Crystal record: VFe3 (Pm-3n)

This crystal was built from Cr (Pm-3n) by replacing 75% of the Cr by Fe in an ordered pattern, then replacing Cr by V.

The geometry is from r2SCAN (our DFT code, 500 eV cutoff) under symmetry constraints. Values from the machine-learned potential PET-OMat-S follow a separate relaxation.

Computing times, on virtual CPUs of a shared AMD EPYC server
Method | k-points | One run
r2SCAN (our DFT code) | 9×9×9 | 69 s on 1 CPU
r2SCAN (VASP) | 9×9×9 | not given
LAK (VASP) | 9×9×9 | not given
MS-B86bl (VASP) | 9×9×9 | not given
HSE06 (VASP) | 8×8×8 | not given
RPA@PBEsol (VASP) | n/a | not given
PET-OMat-S | n/a | under 1 s on 1 CPU
PBEsol+DMFT (w2dynamics) | 14×14×14 | not given
One run is the wall time to compute the 8-atom cell from scratch, at fixed geometry with those k-points, plus any analysis of its bands, orbitals and charges, which differs between methods. HSE06 (VASP) takes its exact exchange from every second k-point along each axis. The RPA's time for a cell covers about twenty starts of its program, on the primitive cell and several k-meshes, which count as one run. DMFT's k-points and times are for primitive cells, which can have fewer atoms, and one run covers its bands and all the iterations of its loop.

r2SCAN tends to overstate a metal's moments. The spins were started parallel, and another order may lie lower.

The crystal is cubic (Pm-3n). Its primitive cell in POSCAR format:
VFe3
1.0
4.6143 0 0
0 4.6143 0
0 0 4.6143
V Fe
2 6
Direct
0 0 0
0.5 0.5 0.5
0.25 0 0.5
0.75 0 0.5
0.5 0.75 0
0.5 0.25 0
0 0.5 0.75
0 0.5 0.25

At 0 K, PBEsol in our DFT code finds no imaginary vibration at the zone centre. The RPA's numerical error is about 5 meV per atom in a crystal with a clear gap and 15 in one without (40 in a magnetic metal), or at times three times that, so it doesn't resolve smaller differences. Its formation energies count from magnetic elements whose own energies can be 0.1 to 0.2 eV per atom off. In RPA@PBEsol (VASP), at the r2SCAN geometry and so with some strain energy, this crystal's formation energy from the elements is −0.050 eV/atom.

Formation energy (eV/atom): PET-OMat-S gives −0.063
Volume per atom (Å³): PET-OMat-S gives 11.91
Bulk modulus (GPa): PET-OMat-S gives 193

LDA in the program GPAW has no result, as it didn't converge within the allowed steps. The hybrid HSE06 in our DFT code has no result, as its electronic state failed the program's own checks. Dynamical mean-field theory (PBEsol+DMFT in w2dynamics; U = 6.6 eV and J = 0.82 eV on Fe d; U = 4.9 eV and J = 0.64 eV on V d) describes the paramagnet at 600 K. Such results depend on U and J. The paramagnet is a metal whose quasiparticles are damped, so its mass enhancement is rough. It has a mass enhancement of 3.2 and unscreened d moments of up to 1.4 μB.